Relaxed structures: Ga3AlN4

One point defect at a time was put into Ga3AlN4: Al-on-Ga antisite (site 1 of 2); Ga vacancy (site 2 of 2). The perfect cell has 32 atoms. Its lattice was held, and the atoms relaxed.

Ga3AlN4 (I-42m), relaxed in SOGGA (VASP):
{"group": "I-42m", "cell": {"a": 4.457, "c": 8.911}, "sites": [["Al", "2a", 0, 0, 0], ["Ga", "2b", 0, 0, 0.5], ["Ga", "4d", 0, 0.5, 0.25], ["N", "8i", 0.2446, 0.2446, 0.1226]]}

A neutral Al-on-Ga antisite (site 1 of 2) in Ga3AlN4 (I-42m), 32-atom cell, relaxed in r2SCAN (VASP):
{"group": "I-4", "cell": {"a": 6.324, "c": 17.871}, "sites": [["Al", "2d", 0, 0.5, 0.75], ["Al", "8g", 0.2488, 0.2507, 0.8745], ["Ga", "2a", 0, 0, 0], ["Ga", "2b", 0, 0, 0.5], ["Ga", "2c", 0, 0.5, 0.25], ["Ga", "4e", 0, 0, 0.2499], ["Ga", "4f", 0, 0.5, 0.0008], ["Ga", "8g", 0.2488, 0.7489, 0.8745], ["N", "8g", 0.0064, 0.7511, 0.0646], ["N", "8g", 0.0066, 0.2499, 0.3139], ["N", "8g", 0.0068, 0.7494, 0.5637], ["N", "8g", 0.0069, 0.2563, 0.812]]}

A neutral Al-on-Ga antisite (site 1 of 2) in Ga3AlN4 (I-42m), 32-atom cell, relaxed in PBEsol (Quantum ESPRESSO):
{"group": "I-4", "cell": {"a": 6.319, "c": 17.867}, "sites": [["Al", "2d", 0, 0.5, 0.75], ["Al", "8g", 0.2489, 0.2506, 0.8745], ["Ga", "2a", 0, 0, 0], ["Ga", "2b", 0, 0, 0.5], ["Ga", "2c", 0, 0.5, 0.25], ["Ga", "4e", 0, 0, 0.2499], ["Ga", "4f", 0, 0.5, 0.0007], ["Ga", "8g", 0.2489, 0.749, 0.8745], ["N", "8g", 0.0056, 0.7509, 0.0644], ["N", "8g", 0.0057, 0.2499, 0.3138], ["N", "8g", 0.006, 0.7494, 0.5636], ["N", "8g", 0.006, 0.2556, 0.8121]]}

A neutral Al-on-Ga antisite (site 1 of 2) in Ga3AlN4 (I-42m), 32-atom cell, relaxed in SOGGA (VASP):
{"group": "I-4", "cell": {"a": 6.303, "c": 17.822}, "sites": [["Al", "2d", 0, 0.5, 0.75], ["Al", "8g", 0.249, 0.2505, 0.8746], ["Ga", "2a", 0, 0, 0], ["Ga", "2b", 0, 0, 0.5], ["Ga", "2c", 0, 0.5, 0.25], ["Ga", "4e", 0, 0, 0.2499], ["Ga", "4f", 0, 0.5, 0.0007], ["Ga", "8g", 0.2489, 0.749, 0.8745], ["N", "8g", 0.0051, 0.7509, 0.0643], ["N", "8g", 0.0054, 0.25, 0.3137], ["N", "8g", 0.0057, 0.7495, 0.5635], ["N", "8g", 0.0057, 0.2553, 0.8121]]}

A neutral Ga vacancy (site 2 of 2) in Ga3AlN4 (I-42m), 32-atom cell, spin-polarized, relaxed in r2SCAN (VASP):
{"group": "I-4m2", "cell": {"a": 6.324, "c": 17.871}, "sites": [["Al", "4e", 0, 0, 0.2534], ["Al", "4f", 0, 0.5, 0.0065], ["Ga", "2a", 0, 0, 0], ["Ga", "2c", 0, 0.5, 0.25], ["Ga", "2d", 0, 0.5, 0.75], ["Ga", "16j", 0.2444, 0.2482, 0.8735], ["N", "8i", 0, 0.2385, 0.8073], ["N", "8i", 0, 0.2452, 0.3128], ["N", "8i", 0, 0.2525, 0.0627], ["N", "8i", 0, 0.303, 0.5694]]}

A neutral Ga vacancy (site 2 of 2) in Ga3AlN4 (I-42m), 32-atom cell, spin-polarized, relaxed in PBEsol (Quantum ESPRESSO):
{"group": "I-4m2", "cell": {"a": 6.319, "c": 17.867}, "sites": [["Al", "4e", 0, 0, 0.2432], ["Al", "4f", 0, 0.5, 0.0036], ["Ga", "2a", 0, 0, 0], ["Ga", "2b", 0, 0, 0.5], ["Ga", "2d", 0, 0.5, 0.75], ["Ga", "16j", 0.2443, 0.2517, 0.6235], ["N", "8i", 0, 0.1968, 0.3196], ["N", "8i", 0, 0.2486, 0.813], ["N", "8i", 0, 0.2538, 0.063], ["N", "8i", 0, 0.2608, 0.5574]]}

A neutral Ga vacancy (site 2 of 2) in Ga3AlN4 (I-42m), 32-atom cell, spin-polarized, relaxed in SOGGA (VASP):
{"group": "I-4m2", "cell": {"a": 6.303, "c": 17.822}, "sites": [["Al", "4e", 0, 0, 0.2431], ["Al", "4f", 0, 0.5, 0.0037], ["Ga", "2a", 0, 0, 0], ["Ga", "2b", 0, 0, 0.5], ["Ga", "2d", 0, 0.5, 0.75], ["Ga", "16j", 0.244, 0.2517, 0.6235], ["N", "8i", 0, 0.1969, 0.3197], ["N", "8i", 0, 0.2492, 0.8131], ["N", "8i", 0, 0.2533, 0.0632], ["N", "8i", 0, 0.2606, 0.5574]]}
